Relaxed structures: Al5Ge

One point defect at a time was put into Al5Ge: Ge-on-Al antisite (site 1 of 3); Ge-on-Al antisite (site 3 of 3). The perfect cell has 36 atoms. Its lattice was held, and the atoms relaxed.

A neutral Ge-on-Al antisite (site 1 of 3) in Al5Ge (Cmmm), 36-atom cell, relaxed in r2SCAN:
{"group": "Cmmm", "cell": {"a": 12.178, "b": 12.197, "c": 7.881}, "sites": [["Al", "2d", 0, 0, 0.5], ["Al", "4g", 0.1721, 0.5, 0], ["Al", "4h", 0.1698, 0.5, 0.5], ["Al", "4i", 0, 0.3353, 0], ["Al", "4j", 0, 0.3362, 0.5], ["Al", "8o", 0.1676, 0, 0.2512], ["Al", "8p", 0.1676, 0.1685, 0], ["Al", "8q", 0.1692, 0.1672, 0.5], ["Al", "16r", 0.1709, 0.3345, 0.2499], ["Ge", "2a", 0, 0, 0], ["Ge", "4l", 0, 0.5, 0.2471], ["Ge", "8n", 0, 0.1727, 0.2568]]}

A neutral Ge-on-Al antisite (site 1 of 3) in Al5Ge (Cmmm), 36-atom cell, relaxed in PBEsol:
{"group": "Cmmm", "cell": {"a": 12.198, "b": 12.272, "c": 7.927}, "sites": [["Al", "2d", 0, 0, 0.5], ["Al", "4g", 0.1716, 0.5, 0], ["Al", "4h", 0.1693, 0.5, 0.5], ["Al", "4i", 0, 0.3351, 0], ["Al", "4j", 0, 0.3359, 0.5], ["Al", "8o", 0.1673, 0, 0.2512], ["Al", "8p", 0.1671, 0.1682, 0], ["Al", "8q", 0.1689, 0.1671, 0.5], ["Al", "16r", 0.1705, 0.3344, 0.2499], ["Ge", "2a", 0, 0, 0], ["Ge", "4l", 0, 0.5, 0.2471], ["Ge", "8n", 0, 0.1716, 0.2562]]}

A neutral Ge-on-Al antisite (site 3 of 3) in Al5Ge (Cmmm), 36-atom cell, relaxed in r2SCAN:
{"group": "Amm2", "cell": {"a": 7.881, "b": 12.197, "c": 12.178}, "sites": [["Al", "2a", 0, 0, 0.1647], ["Al", "2a", 0, 0, 0.5016], ["Al", "2b", 0.5, 0, 0.503], ["Al", "4c", 0.2455, 0, 0.9996], ["Al", "4c", 0.2503, 0, 0.664], ["Al", "4c", 0.2555, 0, 0.3313], ["Al", "4d", 0, 0.1665, 0.664], ["Al", "4d", 0, 0.1672, 0.0047], ["Al", "4e", 0.5, 0.1669, 0.6641], ["Al", "4e", 0.5, 0.1686, 0.0012], ["Al", "8f", 0.2479, 0.1661, 0.8335], ["Al", "8f", 0.2485, 0.1663, 0.5033], ["Al", "8f", 0.25, 0.1671, 0.1657], ["Ge", "2a", 0, 0, 0.8329], ["Ge", "2b", 0.5, 0, 0.1506], ["Ge", "2b", 0.5, 0, 0.8328], ["Ge", "4d", 0, 0.1672, 0.3348], ["Ge", "4e", 0.5, 0.1714, 0.3384]]}

A neutral Ge-on-Al antisite (site 3 of 3) in Al5Ge (Cmmm), 36-atom cell, relaxed in PBEsol:
{"group": "Amm2", "cell": {"a": 7.927, "b": 12.272, "c": 12.198}, "sites": [["Al", "2a", 0, 0, 0.1651], ["Al", "2a", 0, 0, 0.5011], ["Al", "2b", 0.5, 0, 0.5028], ["Al", "4c", 0.2461, 0, 0.9999], ["Al", "4c", 0.2502, 0, 0.6644], ["Al", "4c", 0.2544, 0, 0.3316], ["Al", "4d", 0, 0.1663, 0.6642], ["Al", "4d", 0, 0.1671, 0.0041], ["Al", "4e", 0.5, 0.1668, 0.6644], ["Al", "4e", 0.5, 0.1684, 0.0011], ["Al", "8f", 0.248, 0.1663, 0.8336], ["Al", "8f", 0.2488, 0.1663, 0.5026], ["Al", "8f", 0.2496, 0.1673, 0.166], ["Ge", "2a", 0, 0, 0.8327], ["Ge", "2b", 0.5, 0, 0.154], ["Ge", "2b", 0.5, 0, 0.833], ["Ge", "4d", 0, 0.167, 0.3347], ["Ge", "4e", 0.5, 0.1702, 0.3368]]}
